TbZn2Ga (Fm-3m)

This crystal was derived from TbAg2Ga (Fm-3m; itself made from TbAg2Al by substitution) by replacing Ag by Zn.

How was it computed?
PBEsol: plane-wave DFT (VASP), gave the structure
MACE-MPA-0: machine-learned potential, relaxed for itself

Computing times, on virtual CPUs of a shared server
Method | k-points | One run
PBEsol (VASP) | 9×9×9 | 1.8 min on 4 CPUs
MACE-MPA-0 | n/a | under 1 s on 1 CPU
One run is the wall time to compute the 4-atom cell from scratch, at fixed geometry with those k-points, plus any analysis of its bands, orbitals and charges, which differs between methods.

A machine-learned potential finds that this structure, once disturbed, distorts and gains at least 127 meV per atom. The density of states is a broadened average over interpolated bands, and can be 20% or more from the value at the Fermi level itself. PBEsol: Without U the 4f levels lie too near the Fermi level. The Fermi velocity is from interpolated bands, which at times puts it 10 to 20% too low. The spins were started parallel, and another order may lie lower.

Where are the atoms?
The crystal is cubic (Fm-3m). Its primitive cell in extended XYZ format, in Å:
4
Lattice="3.2772 2.3173 2.3173 3.2772 2.3173 -2.3173 0 4.6346 0" pbc="T T T"
Ga 3.277 4.635 0
Zn 4.916 6.952 0
Zn 1.639 2.317 0
Tb 0 0 0

What is known of its stability?
At 0 K, MACE-MPA-0 finds a vibration that is very soft or unstable.

What does the calculation predict?
Formation energy (eV/atom): PBEsol gives −0.325, MACE-MPA-0 gives −0.295
Spin moment per atom (μB): PBEsol gives 1.42
Volume per atom (Å³): PBEsol gives 17.60, MACE-MPA-0 gives 18.32
Bulk modulus (GPa): MACE-MPA-0 gives 56
Density of states at E_F (states/eV per atom): PBEsol gives 1.88
Mean Fermi velocity (10⁵ m/s): PBEsol gives 1.3

It has no band gap in PBEsol, and the states at the Fermi level are mainly Tb f. Local-orbital PBE in the program PySCF disagrees on the density of states at E_F, giving 1.18 states/eV per atom.